Hexagonal SrPt3Cu2 from first principles

SrPt3Cu2 was modelled from BaPt3Cu2 (P6/mmm) by replacing Ba by Sr.

The geometry is from r2SCAN (our DFT code, 500 eV cutoff) under symmetry constraints. Values from the hybrid HSE06 (our DFT code) follow a separate relaxation.

Computing times, on virtual CPUs of a shared AMD EPYC server
Method | k-points | One run
r2SCAN (our DFT code) | 8×8×9 | 50 s on 1 CPU
LAK (VASP) | 8×8×9 | not given
TM (VASP) | 8×8×9 | not given
HSE06 (our DFT code) | 7×7×7 | 38 s on 6 CPUs
HSE12s+SOC (our DFT code) | 7×7×7 | 2.3 min on 16 CPUs
One run is the wall time to compute the 6-atom cell from scratch, at fixed geometry with those k-points, plus any analysis of its bands, orbitals and charges, which differs between methods.

The plasma energy is the unscreened one, from the bands' slopes on the Fermi surface, which was sampled on a fine grid of its own, and not on the k-mesh. It is not the plasmon's energy, which is shifted by transitions between bands. Among metals that have been measured, Drude fits to optical data mostly come within 10% of such values for simple and noble metals. They are up to about 40% lower for transition metals and their compounds, and lower still for strongly correlated ones. The mean over directions is a root mean square. Spin-orbit coupling can matter with Pt: in tests on metals with 5d elements, it lowered the plasma energy by 5% typically and 17% at most. The resistivity is only the part that phonons cause in a perfect, ordered crystal, by the Boltzmann equation with harmonic phonons and no thermal expansion. In tests, half of 74 compounds measured 1.1 to 2 times r2SCAN's value, or 1.2 to 2.1 times PBEsol's, in part from their defects. A quarter measured more, carbides often several times as much, and a few about a third less than was computed. Spin-orbit coupling is left out, and can matter with Pt: in tests with Ta, W, Re, Ir and Pt, leaving it out put the resistivity 4 to 36% low. The mean over directions is the inverse of the mean conductivity, and is near a polycrystal's value. HSE06 tends to make a metal's bands too wide and its moments too large, so a GGA is often nearer to measurement.

data_SrPt3Cu2
_symmetry_space_group_name_H-M 'P6/mmm'
_symmetry_Int_Tables_number 191
_cell_length_a 5.425
_cell_length_b 5.425
_cell_length_c 4.097
_cell_angle_alpha 90
_cell_angle_beta 90
_cell_angle_gamma 120
loop_
_atom_site_label
_atom_site_fract_x
_atom_site_fract_y
_atom_site_fract_z
Cu1 0.3333 0.6667 0
Sr1 0 0 0
Pt1 0 0.5 0.5

Property | Method and value
Formation energy (eV/atom) | r2SCAN gives −0.589, HSE06 gives −0.596
Volume per atom (Å³) | r2SCAN gives 17.41, HSE06 gives 17.58
Resistivity from phonons at 300 K (mean over directions), in μΩ cm | r2SCAN gives 19.9
Drude plasma energy (mean over directions), in eV | r2SCAN gives 3.91

It has no band gap in r2SCAN, and the states at the Fermi level are mainly Pt d and Cu d. It has none in HSE06 or HSE12s+SOC either. TM in the program VASP disagrees on the formation energy, giving −0.430 eV/atom.

At 0 K, r2SCAN finds no imaginary vibration in a supercell of 72 atoms.